Relaxed structures: InSe

Sheets with different numbers of (0001) layers were taken from layered InSe, stacked as in the bulk. Each sheet stands free in vacuum, and its atoms and in-plane lattice relaxed.

A sheet of InSe (R3m), 1 layer, relaxed in PBE+D3(BJ) (VASP):
4
Lattice="4.0266 0 0 -2.0133 3.4872 0 0 0 18.3632" pbc="T T F"
Se 0 2.325 6.487
In 0 0 7.784
In 0 0 10.58
Se 0 2.325 11.877

A sheet of InSe (R3m), 2 layers, relaxed in PBE+D3(BJ) (VASP):
8
Lattice="4.0318 0 0 -2.0159 3.4917 0 0 0 26.6683" pbc="T T F"
Se 0 2.328 6.484
In 0 0 7.778
In 0 0 10.572
Se 0 2.328 11.86
Se 2.016 1.164 14.808
In 0 2.328 16.098
In 0 2.328 18.892
Se 2.016 1.164 20.186

A sheet of InSe (R3m), 3 layers, relaxed in PBE+D3(BJ) (VASP):
12
Lattice="4.0347 0 0 -2.0174 3.4942 0 0 0 34.9734" pbc="T T F"
Se 0 2.329 6.497
In 0 0 7.789
In 0 0 10.584
Se 0 2.329 11.87
Se 2.017 1.165 14.804
In 0 2.329 16.091
In 0 2.329 18.884
Se 2.017 1.165 20.169
Se 0 0 23.103
In 2.017 1.165 24.391
In 2.017 1.165 27.186
Se 0 0 28.478
